Relaxed structures: ScNiSb

Biaxial strain was applied to ScNiSb in the (001) plane. Positive strain is tensile. Indices refer to the conventional cell of the ordered crystal (F-43m). The atoms and the rest of the lattice relaxed, so that the only stress is the imposed one.

ScNiSb (F-43m), relaxed in vdW-DF-cx (SIESTA):
{"group": "F-43m", "cell": {"a": 6.067}, "sites": [["Ni", "4d", 0.25, 0.25, 0.75], ["Sb", "4a", 0, 0, 0], ["Sc", "4b", 0, 0, 0.5]]}

ScNiSb (F-43m), +0.75% biaxial strain in the (001) plane, relaxed in PBEsol (VASP):
{"group": "I-4m2", "cell": {"a": 4.3, "c": 6.01}, "sites": [["Ni", "2c", 0, 0.5, 0.25], ["Sb", "2a", 0, 0, 0], ["Sc", "2b", 0, 0, 0.5]]}

ScNiSb (F-43m), +0.75% biaxial strain in the (001) plane, relaxed in vdW-DF-cx (SIESTA):
{"group": "I-4m2", "cell": {"a": 4.322, "c": 6.04}, "sites": [["Ni", "2c", 0, 0.5, 0.25], ["Sb", "2a", 0, 0, 0], ["Sc", "2b", 0, 0, 0.5]]}

ScNiSb (F-43m), +1.5% biaxial strain in the (001) plane, relaxed in PBEsol (VASP):
{"group": "I-4m2", "cell": {"a": 4.332, "c": 5.985}, "sites": [["Ni", "2c", 0, 0.5, 0.25], ["Sb", "2a", 0, 0, 0], ["Sc", "2b", 0, 0, 0.5]]}

ScNiSb (F-43m), +1.5% biaxial strain in the (001) plane, relaxed in vdW-DF-cx (SIESTA):
{"group": "I-4m2", "cell": {"a": 4.354, "c": 6.015}, "sites": [["Ni", "2c", 0, 0.5, 0.25], ["Sb", "2a", 0, 0, 0], ["Sc", "2b", 0, 0, 0.5]]}

ScNiSb (F-43m), +2.25% biaxial strain in the (001) plane, relaxed in PBEsol (VASP):
{"group": "I-4m2", "cell": {"a": 4.364, "c": 5.962}, "sites": [["Ni", "2c", 0, 0.5, 0.25], ["Sb", "2a", 0, 0, 0], ["Sc", "2b", 0, 0, 0.5]]}

ScNiSb (F-43m), +2.25% biaxial strain in the (001) plane, relaxed in vdW-DF-cx (SIESTA):
{"group": "I-4m2", "cell": {"a": 4.387, "c": 5.991}, "sites": [["Ni", "2c", 0, 0.5, 0.25], ["Sb", "2a", 0, 0, 0], ["Sc", "2b", 0, 0, 0.5]]}

ScNiSb (F-43m), +2.25% biaxial strain in the (001) plane, other dimensions held, relaxed in PBEsol (VASP):
{"group": "I-4m2", "cell": {"a": 4.364, "c": 6.036}, "sites": [["Ni", "2c", 0, 0.5, 0.25], ["Sb", "2a", 0, 0, 0], ["Sc", "2b", 0, 0, 0.5]]}

ScNiSb (F-43m), +2.25% biaxial strain in the (001) plane, other dimensions held, relaxed in vdW-DF-cx (SIESTA):
{"group": "I-4m2", "cell": {"a": 4.387, "c": 6.067}, "sites": [["Ni", "2c", 0, 0.5, 0.25], ["Sb", "2a", 0, 0, 0], ["Sc", "2b", 0, 0, 0.5]]}
